Relaxed structures: InGaS2

In InGaS2, one In atom in 8 was replaced by Co, Zn or Pb. All runs used one cell of 32 atoms, in which the atoms and the lattice relaxed.

Co substituting for In in InGaS2 (P63mc), 1 in 8, spin-polarized, relaxed in PBE+D3(BJ) (VASP):
{"group": "P3m1", "cell": {"a": 7.431, "c": 15.594}, "sites": [["Co", "1a", 0, 0, 0.8433], ["Ga", "1a", 0, 0, 0.6852], ["Ga", "1b", "1/3", "2/3", 0.1603], ["Ga", "3d", 0.0045, 0.5023, 0.6619], ["Ga", "3d", 0.3335, 0.1668, 0.1607], ["In", "1b", "1/3", "2/3", 0.3293], ["In", "3d", 0.0072, 0.5036, 0.8281], ["In", "3d", 0.3332, 0.1666, 0.3289], ["S", "1a", 0, 0, 0.0953], ["S", "1a", 0, 0, 0.411], ["S", "1b", "1/3", "2/3", 0.5926], ["S", "1b", "1/3", "2/3", 0.9146], ["S", "3d", 0.3128, 0.1564, 0.899], ["S", "3d", 0.3219, 0.161, 0.6049], ["S", "3d", 0.5003, 0.0006, 0.4113], ["S", "3d", 0.5003, 0.0007, 0.0945]]}

Zn substituting for In in InGaS2 (P63mc), 1 in 8, spin-polarized, relaxed in PBE+D3(BJ) (VASP):
{"group": "P3m1", "cell": {"a": 7.453, "c": 15.544}, "sites": [["Ga", "1a", 0, 0, 0.6778], ["Ga", "1b", "1/3", "2/3", 0.1602], ["Ga", "3d", 0.3332, 0.1666, 0.1601], ["Ga", "3d", 0.5002, 0.0005, 0.6621], ["In", "1b", "1/3", "2/3", 0.3294], ["In", "3d", 0.0002, 0.5001, 0.8303], ["In", "3d", 0.333, 0.1665, 0.3291], ["S", "1a", 0, 0, 0.0946], ["S", "1a", 0, 0, 0.4112], ["S", "1b", "1/3", "2/3", 0.5966], ["S", "1b", "1/3", "2/3", 0.9115], ["S", "3d", 0.3225, 0.1612, 0.9051], ["S", "3d", 0.3282, 0.1641, 0.6007], ["S", "3d", 0.5001, 0.0002, 0.0948], ["S", "3d", 0.5002, 0.0005, 0.4111], ["Zn", "1a", 0, 0, 0.8389]]}

Pb substituting for In in InGaS2 (P63mc), 1 in 8, relaxed in PBE+D3(BJ) (VASP):
{"group": "P3m1", "cell": {"a": 7.486, "c": 15.913}, "sites": [["Ga", "1a", 0, 0, 0.6466], ["Ga", "1b", "1/3", "2/3", 0.1642], ["Ga", "3d", 0.3333, 0.1667, 0.1641], ["Ga", "3d", 0.5014, 0.0029, 0.6631], ["In", "1b", "1/3", "2/3", 0.329], ["In", "3d", 0.3338, 0.1669, 0.3294], ["In", "3d", 0.5017, 0.0034, 0.8292], ["Pb", "1a", 0, 0, 0.8296], ["S", "1a", 0, 0, 0.1], ["S", "1a", 0, 0, 0.4092], ["S", "1b", "1/3", "2/3", 0.6015], ["S", "1b", "1/3", "2/3", 0.9068], ["S", "3d", 0.0002, 0.5001, 0.1002], ["S", "3d", 0.0007, 0.5003, 0.409], ["S", "3d", 0.3475, 0.1738, 0.9148], ["S", "3d", 0.3489, 0.1744, 0.5944]]}
